Computed properties of Na2RuClBr5 (I4mm)

This crystal was modelled from Cs2IrClBr5 (I4mm) by replacing Ir by Ru, then replacing Cs by Na.

Method
The geometry is from PBEsol (our DFT code, 420 eV cutoff) under symmetry constraints. Values from the machine-learned potential PET-OMat-S and r2SCAN (our DFT code) follow a separate relaxation.

Computing times, on virtual CPUs of a shared AMD EPYC server
Method | k-points | One run
PBEsol (our DFT code) | 6×6×6 | 65 s on 1 CPU
r2SCAN (our DFT code) | 6×6×6 | 76 s on 1 CPU
HSE06 (our DFT code) | 6×6×6 | 2 min on 16 CPUs
PET-OMat-S | n/a | under 1 s on 1 CPU
PBEsol+DMFT (w2dynamics) | 6×6×6 | not given
One run is the wall time to compute the 9-atom cell from scratch, at fixed geometry with those k-points, plus any analysis of its bands, orbitals and charges, which differs between methods. DMFT's k-points and times are for primitive cells, which can have fewer atoms, and one run covers its bands and all the iterations of its loop.

A machine-learned potential finds that this structure, once disturbed, distorts and gains at least 24 meV per atom. The formation energy's elemental references include the Br2 molecule. Bulk Na2RuClBr5 was computed with parallel spins. At its relaxed geometry under PBEsol, the lower of two antiparallel starts ends within 15 meV per magnetic atom, so the true order is left open.

Structure
data_Na2RuClBr5
_symmetry_space_group_name_H-M 'I4mm'
_symmetry_Int_Tables_number 107
_cell_length_a 7.147
_cell_length_b 7.147
_cell_length_c 9.992
_cell_angle_alpha 90
_cell_angle_beta 90
_cell_angle_gamma 90
loop_
_atom_site_label
_atom_site_fract_x
_atom_site_fract_y
_atom_site_fract_z
Cl1 0 0 0.4992
Br1 0 0 0.024
Br2 0.2446 0.2446 0.2679
Na1 0 0.5 0.4385
Ru1 0 0 0.2683

Properties
Property | PBEsol | PET-OMat-S | r2SCAN
Band gap (eV) | 0.00 | n/a | 0.37
Formation energy (eV/atom) | −0.938 | −0.975 | −1.104
Spin moment per atom (μB) | 0.22 | n/a | 0.22
Volume per atom (Å³) | 28.35 | 34.81 | 31.28

It has no band gap in PBEsol, and the states at the Fermi level are mainly Ru d. Local-orbital vdW-DF2 in the program SIESTA has no result, as it relaxes the crystal to another structure. Dynamical mean-field theory (PBEsol+DMFT in w2dynamics; U = 4.8 eV and J = 0.62 eV on Ru d; a static U of 3 eV on Br p and 4 eV on Cl p) describes the paramagnet at 600 K. Such results depend on U and J, and some true Mott insulators stay metals. The paramagnet is a bad metal, in which d electrons of Ru scatter too strongly to form quasiparticles, so it has no mass enhancement. It has unscreened d moments of up to 1.7 μB.

Stability
At 0 K, PBEsol finds it unstable, with imaginary vibration at the zone centre (down to 49i cm⁻¹).